Relaxed structures: Al2Cu

One point defect at a time was put into Al2Cu: Al vacancy; Cu vacancy. The perfect cell has 24 atoms. Its lattice was held, and the atoms relaxed.

A neutral Al vacancy in Al2Cu (I4/mcm), 24-atom cell, relaxed in PBEsol (VASP):
{"group": "Imm2", "cell": {"a": 8.517, "b": 9.58, "c": 8.517}, "sites": [["Al", "2a", 0, 0, 0.3501], ["Al", "2a", 0, 0, 0.6684], ["Al", "2b", 0, 0.5, 0.3509], ["Al", "4c", 0.1583, 0, 0.0007], ["Al", "4c", 0.1607, 0.5, 0.9959], ["Al", "4d", 0, 0.2504, 0.153], ["Al", "4d", 0, 0.2618, 0.8292], ["Al", "8e", 0.1573, 0.2534, 0.5027], ["Cu", "8e", 0.2431, 0.1249, 0.251], ["Cu", "8e", 0.2483, 0.3748, 0.2499]]}

A neutral Cu vacancy in Al2Cu (I4/mcm), 24-atom cell, relaxed in PBEsol (VASP):
{"group": "I422", "cell": {"a": 8.517, "c": 9.58}, "sites": [["Al", "16k", 0.0885, 0.2485, 0.8725], ["Al", "16k", 0.0911, 0.2452, 0.3775], ["Cu", "2a", 0, 0, 0], ["Cu", "4c", 0, 0.5, 0], ["Cu", "4d", 0, 0.5, 0.25], ["Cu", "4e", 0, 0, 0.2583]]}
